Computed properties of V2NbB2C (P-3m1)

V2NbB2C was modelled from Ta2NbC3 (P-3m1; itself made from TaC by substitution) by replacing Ta by V, then replacing 66.7% of the C by B in an ordered pattern.

We optimised the atoms and lattice with plane-wave PBE in VASP, keeping the symmetry. For comparison we relaxed it with the machine-learned potential MACE-MPA-0 and r2SCAN (our DFT code).

Computing times, on virtual CPUs of a shared Intel Xeon (Granite Rapids) server
Method | k-points | One run
PBE (VASP) | 14×14×5 | not given
r2SCAN (our DFT code) | 14×14×5 | 20 s on 1 CPU
MACE-MPA-0 | n/a | under 1 s on 1 CPU
One run is the wall time to compute the 6-atom cell from scratch, at fixed geometry with those k-points, plus any analysis of its bands, orbitals and charges, which differs between methods.

The density of states is a broadened average over interpolated bands, and can be 20% or more from the value at the Fermi level itself. The formation energy's elemental references include diamond-cubic C.

Property | Method and value
Formation energy (eV/atom) | PBE gives −0.464, MACE-MPA-0 gives −0.451, r2SCAN gives −0.523
Volume per atom (Å³) | PBE gives 10.34, MACE-MPA-0 gives 10.41, r2SCAN gives 10.28
Bulk modulus (GPa) | MACE-MPA-0 gives 282
Density of states within 0.4 eV of E_F (states/eV per atom) | PBE gives 0.37, r2SCAN gives 0.34

It has no band gap in PBE, and the states at the Fermi level are mainly V d.

At 0 K, MACE-MPA-0 finds no imaginary vibration in a supercell of 24 atoms. Its PBE energy of mixing from V2NbC3 and V2NbB3 in the P-3m1 structure is +9 meV/atom.

{"space_group": "P-3m1 (No. 164)", "abc_angstrom": [3.082, 3.082, 7.546], "angles": [90, 90, 120], "sites": [["B", "2d", 0.3333, 0.6667, 0.1843], ["C", "1b", 0, 0, 0.5], ["Nb", "1a", 0, 0, 0], ["V", "2d", 0.6667, 0.3333, 0.3496]]}